Relaxed structures: Hf2CrN3

Films of Hf2CrN3 with (001) faces were cut to different thicknesses. Each has the bulk's composition, and bare surfaces. Indices refer to the conventional cell of the ordered crystal (Immm). On the cubic axes of the simpler crystal in which Cr and Hf aren't told apart, (001) is of the type {110}. The in-plane lattice was held at the bulk's, and all atoms relaxed.

The (001) surface of Hf2CrN3 (Immm), 4.6 Å film, spin-polarized, relaxed in r2SCAN:
6
Lattice="3.1264 0 0 0 4.4805 0 0 0 15.9916" pbc="T T F"
Hf 1.563 2.24 6.491
N 1.563 0 6.578
Cr 0 0 7.996
N 0 2.24 7.996
N 1.563 0 9.414
Hf 1.563 2.24 9.5

The (001) surface of Hf2CrN3 (Immm), 4.6 Å film, spin-polarized, relaxed in PBEsol:
6
Lattice="3.1153 0 0 0 4.4349 0 0 0 15.9916" pbc="T T F"
Hf 1.558 2.217 6.518
N 1.558 0 6.582
Cr 0 0 7.996
N 0 2.217 7.996
N 1.558 0 9.41
Hf 1.558 2.217 9.473

The (001) surface of Hf2CrN3 (Immm), 13.8 Å film, spin-polarized, relaxed in r2SCAN:
18
Lattice="3.1264 0 0 0 4.4805 0 0 0 25.1958" pbc="T T F"
Hf 1.563 2.24 6.382
N 1.563 0 6.524
Cr 0 0 7.821
N 0 2.24 7.886
Hf 1.563 2.24 9.417
N 1.563 0 9.463
Hf 0 0 11.081
N 0 2.24 11.084
N 1.563 0 12.598
Cr 1.563 2.24 12.598
Hf 0 0 14.115
N 0 2.24 14.111
N 1.563 0 15.733
Hf 1.563 2.24 15.778
N 0 2.24 17.31
Cr 0 0 17.375
N 1.563 0 18.671
Hf 1.563 2.24 18.814

The (001) surface of Hf2CrN3 (Immm), 13.8 Å film, spin-polarized, relaxed in PBEsol:
18
Lattice="3.1153 0 0 0 4.4349 0 0 0 25.1958" pbc="T T F"
Hf 1.558 2.217 6.486
N 1.558 0 6.572
Cr 0 0 7.869
N 0 2.217 7.945
N 1.558 0 9.487
Hf 1.558 2.217 9.464
Hf 0 0 11.091
N 0 2.217 11.117
N 1.558 0 12.598
Cr 1.558 2.217 12.598
Hf 0 0 14.105
N 0 2.217 14.078
N 1.558 0 15.709
Hf 1.558 2.217 15.731
Cr 0 0 17.327
N 0 2.217 17.251
N 1.558 0 18.624
Hf 1.558 2.217 18.71

The (001) surface of Hf2CrN3 (Immm), 18.4 Å film, spin-polarized, relaxed in r2SCAN:
24
Lattice="3.1264 0 0 0 4.4805 0 0 0 29.7978" pbc="T T F"
Hf 1.563 2.24 6.347
N 1.563 0 6.492
Cr 0 0 7.789
N 0 2.24 7.846
N 1.563 0 9.429
Hf 1.563 2.24 9.382
Hf 0 0 11.04
N 0 2.24 11.051
N 1.563 0 12.559
Cr 1.563 2.24 12.553
Hf 0 0 14.068
N 0 2.24 14.068
N 1.563 0 15.73
Hf 1.563 2.24 15.73
Cr 0 0 17.245
N 0 2.24 17.238
N 1.563 0 18.747
Hf 1.563 2.24 18.758
Hf 0 0 20.416
N 0 2.24 20.368
N 1.563 0 21.952
Cr 1.563 2.24 22.009
N 0 2.24 23.306
Hf 0 0 23.451

The (001) surface of Hf2CrN3 (Immm), 18.4 Å film, spin-polarized, relaxed in PBEsol:
24
Lattice="3.1153 0 0 0 4.4349 0 0 0 29.7978" pbc="T T F"
Hf 1.558 2.217 6.49
N 1.558 0 6.563
Cr 0 0 7.865
N 0 2.217 7.943
N 1.558 0 9.486
Hf 1.558 2.217 9.465
Hf 0 0 11.085
N 0 2.217 11.114
N 1.558 0 12.592
Cr 1.558 2.217 12.598
Hf 0 0 14.09
N 0 2.217 14.069
N 1.558 0 15.729
Hf 1.558 2.217 15.708
Cr 0 0 17.2
N 0 2.217 17.205
N 1.558 0 18.684
Hf 1.558 2.217 18.713
Hf 0 0 20.333
N 0 2.217 20.312
N 1.558 0 21.855
Cr 1.558 2.217 21.933
N 0 2.217 23.234
Hf 0 0 23.308
